Magnetic moments of NdFe4Sb12 (Im-3)

The starting structure is Materials Project mp-15026.

Method
VASP relaxed the atoms and the lattice in PBE, with PBE PAW potentials (Fe_pv, Sb, Nd_3), a 520 eV cutoff, Gaussian smearing of 0.1 eV and 4×4×4 k-points along the computed cell's own vectors. The spins are collinear and spin–orbit coupling is left out, so no moment has an orbital part. An atom's moment is the part within a sphere round it, so the atoms' moments needn't add up to the cell's. In a test, a search of spin orders like the one below ended with antiparallel spins for three in four known antiferromagnets, and with parallel ones for seven in eight ferromagnets.

Computing times, on virtual CPUs of a shared server
Method | k-points | Work | Runs | Total CPU time
PBE (VASP) | 4×4×4 | 1 cell of 17 atoms, relaxed | 4 | 69 min
A total includes any relaxation, mostly from another method's geometry, and further runs for band edges, spin states, other properties or references, whose cells and meshes can differ.

The 4f electrons of Nd are frozen in the core, as in Nd³⁺, so no computed moment includes theirs. By Hund's rules the free ion has 3.27 μB, from spin and orbit together, and a crystal's field can lower that. The PBE formation energy is against the pure elements, each relaxed by the same method, and has no fitted corrections. In a test on known compounds, such values lay typically 0.05 eV per atom from measured enthalpies, and over 0.18 in one case of ten. It doesn't show whether the crystal is stable against other compounds.

Results
Property | Method and value
Net spin moment of the 17-atom cell, without the 4f electrons of Nd | PBE gives 0.97 μB
Formation energy | PBE gives −0.193 eV/atom
Volume | PBE gives 22.76 Å³ per atom

In PBE the state given has parallel spins, and no gap or one of under 0.1 eV. Its spins started with sizes of 3 μB on Fe. The crystal was first relaxed from a start with parallel spins, and two other patterns of signs were then tried at that geometry. The first state is the one given. The nearest other had antiparallel spins that cancel, and lay 9 meV per atom of Fe above it. So small a difference leaves the true order open. The relaxation kept the symmetry of the atoms and their starting spins. Any distortions of under 0.02 Å were then averaged out.

Structure
The crystal is cubic, Im-3 (No. 204), with a = 9.180 Å. These and the sites are of the conventional cell, and the computed one has 17 atoms.

Element | Site | Position | Spin moment in PBE, without the 4f electrons of Nd (μB)
Fe | 8c | 1/4, 1/4, 1/4 | 0.34
Sb | 24g | 0, 0.3342, 0.1625 | −0.01
Nd | 2a | 0, 0, 0 | −0.06

Experiment
The measured lattice constant a is 9.136 Å (Qiu et al., 2011), while PBE gives 9.180 Å. The measured ordered moment of Nd is 2.04 μB (quoted by Ho et al., 2005; it includes the orbital moment).